Relaxed structures: LaTeCl

The amount of Ba in LaTeCl was varied, by putting it in place of one La atom in cells of 24 and 12 atoms. In each cell the atoms and the lattice relaxed.

LaTeCl (P4/nmm), relaxed in PBEsol+D3(BJ) (SIESTA):
{"group": "P4/nmm", "origin": 2, "cell": {"a": 4.434, "c": 8.112}, "sites": [["Cl", "2a", 0.25, 0.75, 0], ["La", "2c", 0.25, 0.25, 0.7611], ["Te", "2c", 0.25, 0.25, 0.3623]]}

Ba substituting for La in LaTeCl (P4/nmm), 12.5% Ba, relaxed in r2SCAN (VASP):
{"group": "I4mm", "cell": {"a": 9.17, "c": 16.726}, "sites": [["Ba", "2a", 0, 0, 0.6299], ["Cl", "8d", 0, 0.2494, 0.2494], ["Cl", "8d", 0, 0.257, 0.7541], ["La", "2a", 0, 0, 0.1287], ["La", "4b", 0, 0.5, 0.131], ["La", "8c", 0.2498, 0.2498, 0.3692], ["Te", "2a", 0, 0, 0.4241], ["Te", "2a", 0, 0, 0.9281], ["Te", "4b", 0, 0.5, 0.4326], ["Te", "8c", 0.2418, 0.2418, 0.0677]]}

Ba substituting for La in LaTeCl (P4/nmm), 12.5% Ba, relaxed in PBEsol (VASP):
{"group": "I4mm", "cell": {"a": 9.004, "c": 16.497}, "sites": [["Ba", "2a", 0, 0, 0.6297], ["Cl", "8d", 0, 0.2495, 0.2494], ["Cl", "8d", 0, 0.2567, 0.7541], ["La", "2a", 0, 0, 0.13], ["La", "4b", 0, 0.5, 0.1315], ["La", "8c", 0.2498, 0.2498, 0.3687], ["Te", "2a", 0, 0, 0.4246], ["Te", "2a", 0, 0, 0.9295], ["Te", "4b", 0, 0.5, 0.4332], ["Te", "8c", 0.242, 0.242, 0.067]]}

Ba substituting for La in LaTeCl (P4/nmm), 12.5% Ba, relaxed in PBEsol+D3(BJ) (SIESTA):
{"group": "I4mm", "cell": {"a": 8.909, "c": 16.316}, "sites": [["Ba", "2a", 0, 0, 0.63], ["Cl", "8d", 0, 0.2493, 0.2495], ["Cl", "8d", 0, 0.2561, 0.7535], ["La", "2a", 0, 0, 0.1304], ["La", "4b", 0, 0.5, 0.1317], ["La", "8c", 0.2498, 0.2498, 0.3685], ["Te", "2a", 0, 0, 0.4254], ["Te", "2a", 0, 0, 0.9297], ["Te", "4b", 0, 0.5, 0.4329], ["Te", "8c", 0.2429, 0.2429, 0.0673]]}

Ba substituting for La in LaTeCl (P4/nmm), 25% Ba, spin-polarized, relaxed in r2SCAN (VASP):
12
Lattice="0 0 -6.5258 -6.5258 0 0 3.2629 8.4133 3.2629" pbc="T T T"
La -4.894 1.987 -4.894
Te -1.631 3.056 -4.894
Cl -6.494 0.062 -3.231
Cl -3.295 0.062 -3.231
La -1.631 1.987 -1.631
Te -4.894 2.961 -1.631
Te -1.631 5.292 -1.631
Ba 1.631 6.419 -1.631
Cl -6.494 0.062 -0.032
Cl -3.295 0.062 -0.032
Te 1.631 5.292 1.631
La -1.631 6.412 1.631

Ba substituting for La in LaTeCl (P4/nmm), 25% Ba, spin-polarized, relaxed in PBEsol (VASP):
12
Lattice="0 0 -6.4002 -6.4002 0 0 3.2001 8.2985 3.2001" pbc="T T T"
La -4.8 1.951 -4.8
Te -1.6 3.026 -4.8
Cl -6.37 0.059 -3.17
Cl -3.23 0.059 -3.17
La -1.6 1.951 -1.6
Te -4.8 2.943 -1.6
Te -1.6 5.212 -1.6
Ba 1.6 6.325 -1.6
Cl -6.37 0.059 -0.03
Cl -3.23 0.059 -0.03
Te 1.6 5.212 1.6
La -1.6 6.34 1.6

Ba substituting for La in LaTeCl (P4/nmm), 25% Ba, spin-polarized, relaxed in PBEsol+D3(BJ) (SIESTA):
12
Lattice="0 0 -6.3271 -6.3271 0 0 3.1635 8.2121 3.1635" pbc="T T T"
La -4.745 1.93 -4.745
Te -1.582 2.995 -4.745
Cl -6.301 0.05 -3.137
Cl -3.19 0.05 -3.137
La -1.582 1.93 -1.582
Te -4.745 2.922 -1.582
Te -1.582 5.165 -1.582
Ba 1.582 6.26 -1.582
Cl -6.301 0.05 -0.026
Cl -3.19 0.05 -0.026
Te 1.582 5.165 1.582
La -1.582 6.281 1.582
